Relaxed structures: LaO

Films of LaO with (110) faces were cut to different thicknesses. Each has the bulk's composition, and bare surfaces. The in-plane lattice was held at the bulk's, and all atoms relaxed.

The (110) surface of LaO (Fm-3m), 5.4 Å film, relaxed in PBEsol (VASP):
6
Lattice="3.6006 0 0 0 5.092 0 0 0 16.605" pbc="T T F"
La 1.8 2.546 6.558
O 1.8 0 6.676
La 0 0 8.302
O 0 2.546 8.302
O 1.8 0 9.929
La 1.8 2.546 10.047

The (110) surface of LaO (Fm-3m), 7.2 Å film, relaxed in PBEsol (VASP):
8
Lattice="3.6006 0 0 0 5.092 0 0 0 18.4075" pbc="T T F"
La 1.8 2.546 6.509
O 1.8 0 6.706
O 0 2.546 8.194
La 0 0 8.297
La 1.8 2.546 10.11
O 1.8 0 10.214
O 0 2.546 11.701
La 0 0 11.898

The (110) surface of LaO (Fm-3m), 9.0 Å film, relaxed in PBEsol (VASP):
10
Lattice="3.6006 0 0 0 5.092 0 0 0 20.21" pbc="T T F"
La 1.8 2.546 6.525
O 1.8 0 6.711
O 0 2.546 8.233
La 0 0 8.275
O 1.8 0 10.105
La 1.8 2.546 10.105
La 0 0 11.935
O 0 2.546 11.977
O 1.8 0 13.499
La 1.8 2.546 13.685

The (110) surface of LaO (Fm-3m), 10.8 Å film, relaxed in PBEsol (VASP):
12
Lattice="3.6006 0 0 0 5.092 0 0 0 22.0125" pbc="T T F"
La 1.8 2.546 6.532
O 1.8 0 6.711
O 0 2.546 8.212
La 0 0 8.297
O 1.8 0 10.132
La 1.8 2.546 10.089
La 0 0 11.924
O 0 2.546 11.881
La 1.8 2.546 13.716
O 1.8 0 13.801
O 0 2.546 15.302
La 0 0 15.481
